Relaxed structures: AgCuIn4

One point defect at a time was put into AgCuIn4: In-on-Ag antisite; In vacancy (site 2 of 2). The perfect cell has 36 atoms. Its lattice was held, and the atoms relaxed.

AgCuIn4 (Cccm), relaxed in r2SCAN:
{"group": "Cccm", "cell": {"a": 5.427, "b": 9.528, "c": 9.701}, "sites": [["Ag", "4a", 0, 0, 0.25], ["Cu", "4b", 0, 0.5, 0.25], ["In", "8k", 0.25, 0.25, 0.1574], ["In", "8l", 0.235, 0.4085, 0.5]]}

AgCuIn4 (Cccm), relaxed in PBEsol:
{"group": "Cccm", "cell": {"a": 5.376, "b": 9.461, "c": 9.62}, "sites": [["Ag", "4a", 0, 0, 0.25], ["Cu", "4b", 0, 0.5, 0.25], ["In", "8k", 0.25, 0.25, 0.1573], ["In", "8l", 0.2366, 0.4084, 0.5]]}

AgCuIn4 (Cccm), relaxed in r2SCAN+SOC:
{"group": "Cccm", "cell": {"a": 5.422, "b": 9.53, "c": 9.69}, "sites": [["Ag", "4a", 0, 0, 0.25], ["Cu", "4b", 0, 0.5, 0.25], ["In", "8k", 0.25, 0.25, 0.1574], ["In", "8l", 0.2346, 0.4084, 0.5]]}

A neutral In-on-Ag antisite in AgCuIn4 (Cccm), 36-atom cell, relaxed in r2SCAN:
{"group": "C222", "cell": {"a": 9.528, "b": 16.28, "c": 9.701}, "sites": [["Ag", "2a", 0, 0, 0], ["Ag", "4g", 0, 0.3343, 0], ["Ag", "4h", 0, 0.3308, 0.5], ["Cu", "2b", 0, 0.5, 0], ["Cu", "2c", 0, 0.5, 0.5], ["Cu", "4g", 0, 0.1681, 0], ["Cu", "4h", 0, 0.1652, 0.5], ["In", "2d", 0, 0, 0.5], ["In", "4k", 0.25, 0.25, 0.088], ["In", "4k", 0.25, 0.25, 0.4053], ["In", "8l", 0.0907, 0.421, 0.2509], ["In", "8l", 0.0926, 0.244, 0.7504], ["In", "8l", 0.0976, 0.092, 0.2404], ["In", "8l", 0.241, 0.4139, 0.5976], ["In", "8l", 0.2498, 0.4175, 0.9082]]}

A neutral In-on-Ag antisite in AgCuIn4 (Cccm), 36-atom cell, relaxed in PBEsol:
{"group": "C222", "cell": {"a": 9.461, "b": 16.128, "c": 9.62}, "sites": [["Ag", "2a", 0, 0, 0], ["Ag", "4g", 0, 0.3343, 0], ["Ag", "4h", 0, 0.3311, 0.5], ["Cu", "2b", 0, 0.5, 0], ["Cu", "2c", 0, 0.5, 0.5], ["Cu", "4g", 0, 0.1681, 0], ["Cu", "4h", 0, 0.1656, 0.5], ["In", "2d", 0, 0, 0.5], ["In", "4k", 0.25, 0.25, 0.0891], ["In", "4k", 0.25, 0.25, 0.4055], ["In", "8l", 0.0911, 0.4207, 0.2508], ["In", "8l", 0.0925, 0.2447, 0.7505], ["In", "8l", 0.097, 0.0913, 0.2408], ["In", "8l", 0.2414, 0.414, 0.5975], ["In", "8l", 0.2499, 0.4172, 0.9082]]}

A neutral In-on-Ag antisite in AgCuIn4 (Cccm), 36-atom cell, relaxed in r2SCAN+SOC:
{"group": "C222", "cell": {"a": 9.53, "b": 16.265, "c": 9.69}, "sites": [["Ag", "2a", 0, 0, 0], ["Ag", "4g", 0, 0.3344, 0], ["Ag", "4h", 0, 0.3306, 0.5], ["Cu", "2b", 0, 0.5, 0], ["Cu", "2c", 0, 0.5, 0.5], ["Cu", "4g", 0, 0.1682, 0], ["Cu", "4h", 0, 0.1651, 0.5], ["In", "2d", 0, 0, 0.5], ["In", "4k", 0.25, 0.25, 0.0879], ["In", "4k", 0.25, 0.25, 0.4052], ["In", "8l", 0.0907, 0.421, 0.251], ["In", "8l", 0.0926, 0.244, 0.7504], ["In", "8l", 0.0977, 0.0919, 0.2404], ["In", "8l", 0.2409, 0.414, 0.5974], ["In", "8l", 0.2498, 0.4174, 0.908]]}

A neutral In vacancy (site 2 of 2) in AgCuIn4 (Cccm), 36-atom cell, relaxed in r2SCAN:
35
Lattice="8.1398 -4.7642 0 -8.1398 -4.7642 0 0 0 -9.7011" pbc="T T T"
In -1.272 -7.16 -8.206
In 3.983 -7.176 -8.201
In 1.37 -2.333 -8.178
Ag -2.694 -4.808 -7.336
Cu 5.421 -4.813 -7.31
Cu 0.013 -4.725 -7.282
Ag 2.711 -4.739 -7.294
Ag 0.01 -0.009 -7.28
Cu -5.406 -4.796 -7.162
In -3.991 -7.173 -6.401
In 1.366 -7.186 -6.401
In -1.411 -2.389 -6.408
In -1.227 -5.659 -4.851
In 4.103 -5.657 -4.851
In 6.691 -3.952 -4.851
In -4.098 -3.941 -4.851
In 1.283 -3.899 -4.851
In 1.438 -0.908 -4.851
In -3.991 -7.173 -3.3
In 1.366 -7.186 -3.3
In -1.411 -2.389 -3.293
Cu -5.406 -4.796 -2.54
Ag -2.694 -4.808 -2.365
Cu 5.421 -4.813 -2.391
Cu 0.013 -4.725 -2.419
Ag 2.711 -4.739 -2.407
Ag 0.01 -0.009 -2.421
In -1.272 -7.16 -1.495
In 3.983 -7.176 -1.5
In 1.37 -2.333 -1.523
In 1.297 -5.669 0
In -4.529 -5.326 0
In -1.249 -3.884 0
In 4.214 -3.742 0
In -1.429 -0.848 0

A neutral In vacancy (site 2 of 2) in AgCuIn4 (Cccm), 36-atom cell, relaxed in PBEsol:
35
Lattice="8.064 -4.7307 0 -8.064 -4.7307 0 0 0 -9.6201" pbc="T T T"
In -1.286 -7.11 -8.134
In 3.967 -7.12 -8.131
In 1.352 -2.326 -8.111
Ag -2.673 -4.766 -7.261
Cu 5.374 -4.768 -7.243
Ag -8.05 -4.732 -7.23
Cu 0.011 -4.706 -7.22
Ag 2.686 -4.712 -7.229
Cu -5.361 -4.752 -7.115
In -3.976 -7.116 -6.339
In 1.353 -7.13 -6.345
In -1.381 -2.368 -6.349
In -1.24 -5.615 -4.81
In 4.074 -5.612 -4.81
In -4.061 -3.901 -4.81
In 1.278 -3.872 -4.81
In 6.648 -3.912 -4.81
In 1.407 -0.889 -4.81
In -3.976 -7.116 -3.281
In 1.353 -7.13 -3.275
In -1.381 -2.368 -3.271
Cu -5.361 -4.752 -2.505
Ag -2.673 -4.766 -2.359
Cu 5.374 -4.768 -2.377
Ag -8.05 -4.732 -2.39
Cu 0.011 -4.706 -2.4
Ag 2.686 -4.712 -2.391
In -1.286 -7.11 -1.486
In 3.967 -7.12 -1.489
In 1.352 -2.326 -1.509
In 1.292 -5.666 0
In -4.43 -5.328 0
In -1.252 -3.865 0
In 4.142 -3.747 0
In -1.384 -0.831 0

A neutral In vacancy (site 2 of 2) in AgCuIn4 (Cccm), 36-atom cell, relaxed in r2SCAN+SOC:
35
Lattice="8.1323 -4.765 0 -8.1323 -4.765 0 0 0 -9.6896" pbc="T T T"
In -1.273 -7.162 -8.196
In 3.981 -7.177 -8.193
In 1.366 -2.333 -8.169
Ag -2.691 -4.809 -7.327
Cu 5.415 -4.812 -7.301
Cu 0.013 -4.728 -7.274
Ag 2.707 -4.739 -7.284
Ag 0.009 -0.008 -7.269
Cu -5.4 -4.798 -7.153
In -3.987 -7.174 -6.394
In 1.368 -7.188 -6.396
In -1.412 -2.389 -6.401
In -1.222 -5.662 -4.845
In 4.097 -5.658 -4.845
In -4.09 -3.942 -4.845
In 1.28 -3.899 -4.845
In 6.683 -3.948 -4.845
In 1.435 -0.907 -4.845
In -3.987 -7.174 -3.296
In 1.368 -7.188 -3.294
In -1.412 -2.389 -3.288
Cu -5.4 -4.798 -2.537
Ag -2.691 -4.809 -2.363
Cu 5.415 -4.812 -2.389
Cu 0.013 -4.728 -2.415
Ag 2.707 -4.739 -2.405
Ag 0.009 -0.008 -2.421
In -1.273 -7.162 -1.493
In 3.981 -7.177 -1.497
In 1.366 -2.333 -1.521
In 1.296 -5.666 0
In -4.519 -5.333 0
In -1.25 -3.884 0
In 4.205 -3.748 0
In -1.423 -0.844 0
